Relaxed structures: V3B2

The amount of Cu in V3B2 was varied, by putting it in place of one V atom (6-fold site) in cells of 20 and 10 atoms. In each cell the atoms and the lattice relaxed.

Cu substituting for V (6-fold site) in V3B2 (P4/mbm), 8.33% Cu, relaxed in r2SCAN:
{"group": "Imm2", "cell": {"a": 6.04, "b": 8.067, "c": 8.037}, "sites": [["B", "4c", 0.2469, 0, 0.3912], ["B", "4c", 0.2473, 0.5, 0.1129], ["B", "8e", 0.2433, 0.1118, 0.9979], ["Cu", "2b", 0, 0.5, 0.6691], ["V", "2a", 0, 0, 0.1802], ["V", "2a", 0, 0, 0.8228], ["V", "2b", 0, 0.5, 0.3235], ["V", "4d", 0, 0.1807, 0.5011], ["V", "4d", 0, 0.3203, 0.9995], ["V", "8e", 0.2478, 0.249, 0.2509]]}

Cu substituting for V (6-fold site) in V3B2 (P4/mbm), 8.33% Cu, relaxed in PBEsol:
{"group": "Imm2", "cell": {"a": 5.989, "b": 8.034, "c": 8.009}, "sites": [["B", "4c", 0.2474, 0.5, 0.6132], ["B", "4c", 0.2478, 0, 0.8907], ["B", "8e", 0.244, 0.1122, 0.4981], ["Cu", "2b", 0, 0.5, 0.1685], ["V", "2a", 0, 0, 0.323], ["V", "2a", 0, 0, 0.6801], ["V", "2b", 0, 0.5, 0.8222], ["V", "4d", 0, 0.18, 0.001], ["V", "4d", 0, 0.3203, 0.4999], ["V", "8e", 0.2478, 0.2492, 0.751]]}

Cu substituting for V (6-fold site) in V3B2 (P4/mbm), 8.33% Cu, relaxed in HSE06:
{"group": "Imm2", "cell": {"a": 6.033, "b": 8.031, "c": 7.974}, "sites": [["B", "4c", 0.2455, 0, 0.8912], ["B", "4c", 0.2469, 0.5, 0.6137], ["B", "8e", 0.241, 0.1124, 0.4969], ["Cu", "2b", 0, 0.5, 0.1709], ["V", "2a", 0, 0, 0.3223], ["V", "2a", 0, 0, 0.6799], ["V", "2b", 0, 0.5, 0.827], ["V", "4d", 0, 0.1812, 0.0007], ["V", "4d", 0, 0.3203, 0.4991], ["V", "8e", 0.2474, 0.2489, 0.7507]]}

Cu substituting for V (6-fold site) in V3B2 (P4/mbm), 16.7% Cu, relaxed in r2SCAN:
10
Lattice="0 0 3.041 5.6746 -0.0231 0 -0.0231 5.6746 0" pbc="T T T"
V 0.011 0.008 0
B 3.481 0.632 0
B 0.613 2.188 0
V 2.833 2.837 0
B 5.013 3.439 0
B 2.203 5.052 0
V 1.799 1.018 1.52
V 4.67 1.821 1.52
Cu 0.964 3.813 1.52
V 3.844 4.625 1.52

Cu substituting for V (6-fold site) in V3B2 (P4/mbm), 16.7% Cu, relaxed in PBEsol:
10
Lattice="0 0 3.0121 5.6557 -0.0252 0 -0.0252 5.6557 0" pbc="T T T"
V 0.008 0.012 0
B 3.469 0.629 0
B 0.615 2.181 0
V 2.828 2.823 0
B 4.996 3.43 0
B 2.188 5.029 0
V 1.798 1.012 1.506
V 4.648 1.807 1.506
Cu 0.96 3.801 1.506
V 3.827 4.613 1.506

Cu substituting for V (6-fold site) in V3B2 (P4/mbm), 16.7% Cu, relaxed in HSE06:
10
Lattice="0 0 3.0336 5.6494 -0.0392 0 -0.0392 5.6494 0" pbc="T T T"
V 0.008 0.002 0
B 3.471 0.627 0
B 0.602 2.158 0
V 2.807 2.813 0
B 4.963 3.407 0
B 2.18 5.025 0
V 1.78 1.01 1.517
V 4.665 1.82 1.517
Cu 0.955 3.799 1.517
V 3.815 4.585 1.517
